Relaxed structures: In4GaAs5

One point defect at a time was put into In4GaAs5: As vacancy (next to 1 Ga and 3 In); As-on-In antisite (site 2 of 2); O interstitial. The perfect cell has 30 atoms. Its lattice was held, and the atoms relaxed.

In4GaAs5 (Cm), relaxed in PBE:
{"group": "Cm", "cell": {"a": 7.467, "b": 21.57, "c": 4.312, "beta": 125.27}, "sites": [["As", "2a", 0.0289, 0, 0.0291], ["As", "4b", 0.4923, 0.3002, 0.9923], ["As", "4b", 0.4923, 0.0942, 0.9924], ["Ga", "2a", 0.2538, 0, 0.7538], ["In", "4b", 0.2478, 0.1974, 0.7477], ["In", "4b", 0.2512, 0.4036, 0.7511]]}

A neutral As vacancy (next to 1 Ga and 3 In) in In4GaAs5 (Cm), 30-atom cell, spin-polarized, relaxed in PBE:
29
Lattice="-4.3123 0 -6.0963 -8.6246 0 6.0963 -2.1562 10.785 -3.0482" pbc="T T T"
In -5.918 8.532 -7.338
As -4.339 4.31 -6.074
As -8.461 8.739 -6.112
In -4.389 6.679 -4.744
In -4.333 2.063 -4.577
Ga -8.626 10.727 -4.628
In -8.65 6.588 -4.536
As -10.818 10.723 -3.256
As -6.479 10.765 -3.189
As -6.473 2.025 -2.984
As -10.854 6.467 -3.029
As -6.463 6.49 -3.029
As -2.232 6.556 -3.046
In -10.823 4.236 -1.561
In -2.184 4.305 -1.572
In -6.452 4.269 -1.515
In -11.07 8.67 -1.494
In -6.438 8.669 -1.492
Ga -2.091 0.295 -1.227
As -8.654 4.304 -0.016
As -8.744 8.733 -0.014
As -4.308 4.346 0.054
In -8.613 2.058 1.435
In -4.307 2.116 1.524
In -8.698 6.507 1.502
Ga -8.646 10.757 1.454
As -10.681 10.646 2.998
As -10.755 2.01 3.073
As -6.493 2.006 3.052

A neutral As-on-In antisite (site 2 of 2) in In4GaAs5 (Cm), 30-atom cell, spin-polarized, relaxed in PBE:
30
Lattice="-4.3123 0 -6.0963 -8.6246 0 6.0963 -2.1562 10.785 -3.0482" pbc="T T T"
In -6.457 8.703 -7.631
As -8.628 8.756 -6.061
As -4.314 4.31 -6.049
In -4.315 2.083 -4.574
In -8.619 6.541 -4.559
In -4.303 6.52 -4.558
Ga -8.616 10.779 -4.601
As -10.785 10.762 -3.231
As -6.472 2.03 -2.997
As -2.158 2.032 -3.001
As -10.783 6.507 -2.992
As -6.465 6.472 -3.005
As -2.158 6.47 -2.992
Ga -2.145 0.006 -1.55
In -10.777 4.27 -1.499
In -6.468 4.257 -1.508
In -2.161 4.253 -1.501
As -10.782 8.7 -1.538
In -6.475 8.705 -1.546
As -4.307 0 -0.185
As -12.906 8.752 0.038
As -8.647 8.754 0.035
As -8.619 4.3 0.056
As -4.317 4.316 0.056
In -8.623 2.06 1.524
In -4.312 2.078 1.516
In -8.641 6.524 1.537
As -6.465 2.041 3.099
Ga -6.491 0.005 4.544
As -8.626 0.002 5.927

A neutral O interstitial in In4GaAs5 (Cm), 30-atom cell, relaxed in PBE:
31
Lattice="-4.3123 0 -6.0963 -8.6246 0 6.0963 -2.1562 10.785 -3.0482" pbc="T T T"
In -6.453 8.62 -7.469
As -4.341 4.212 -6.049
As -4.29 8.605 -5.973
As -8.667 8.672 -6.003
In -4.429 1.975 -4.602
Ga -8.665 10.701 -4.559
In -8.664 6.449 -4.519
In -4.311 6.393 -4.54
Ga -4.282 10.45 -4.329
As -6.52 10.7 -3.173
As -10.82 10.764 -3.213
As -6.516 1.957 -2.959
As -6.471 6.436 -3.014
As -10.823 6.46 -2.978
As -2.169 6.528 -2.99
O -1.56 1.217 -2.09
In -10.821 4.227 -1.528
In -6.431 4.234 -1.548
In -2.19 4.391 -1.484
In -6.502 8.633 -1.495
In -10.806 8.696 -1.504
As -8.608 4.386 -0.061
As -4.331 4.24 0.08
As -8.654 8.726 0.064
In -8.576 2.174 1.364
In -8.644 6.515 1.548
Ga -8.673 10.743 1.526
In -4.357 2.002 1.56
As -10.773 2.424 2.829
As -10.726 10.608 3.026
As -6.543 1.991 3.099
